Sr2Zn3CdGe2Si2 (C2)

This crystal was modelled from SrZn2GeSi (I4mm) by replacing 25% of the Zn by Cd in an ordered pattern.

Our DFT code relaxed the cell in r2SCAN, with our DFT code's soft PAW datasets, plane waves to 500 eV, Gaussian smearing of 0.1 eV. A copy was also relaxed with PBEsol (our DFT code), the machine-learned potential PET-OMAD-S and SOGGA (VASP).

Computing times, on virtual CPUs of a shared AMD EPYC server
Method | k-points | One run
r2SCAN (our DFT code) | 6×6×5 | 2.8 min on 1 CPU
PBEsol (our DFT code) | 6×6×5 | 1.8 min on 1 CPU
SOGGA (VASP) | 6×6×5 | not given
r2SCAN+SOC (our DFT code) | 6×6×5 | 3.2 min on 2 CPUs
PET-OMAD-S | n/a | under 1 s on 1 CPU
One run is the wall time to compute the 10-atom cell from scratch, at fixed geometry with those k-points, plus any analysis of its bands, orbitals and charges, which differs between methods.

SOGGA is a GGA for solids, which keeps the gradient expansion to second order. The density of states is a broadened average over interpolated bands, and can be 20% or more from the value at the Fermi level itself.

The crystal is monoclinic (C2). Its primitive cell in fractional coordinates:
a, b, c = 6.101, 6.101, 6.261 Å; α, β, γ = 89.91°, 90.09°, 61.6°
Si 0.8704 0.8892 0.51
Si 0.3892 0.3704 0.99
Cd 0.0017 0.5017 0.25
Zn 0.5025 0.0025 0.75
Zn 0.5023 0.0023 0.25
Zn 0.0022 0.5022 0.75
Ge 0.6044 0.6225 0.99
Ge 0.1225 0.1044 0.51
Sr 0.0009 0.0014 0.9999
Sr 0.5014 0.5009 0.5001

At 0 K, PBEsol finds a vibration that is very soft or unstable.

Property | r2SCAN | PBEsol | PET-OMAD-S | SOGGA
Formation energy (eV/atom) | −0.353 | −0.339 | −0.350 | −0.342
Volume per atom (Å³) | 20.50 | 19.98 | 19.94 | 19.75
Density of states within 0.4 eV of E_F (states/eV per atom) | 0.19 | 0.24 | n/a | 0.24

It has no band gap in r2SCAN.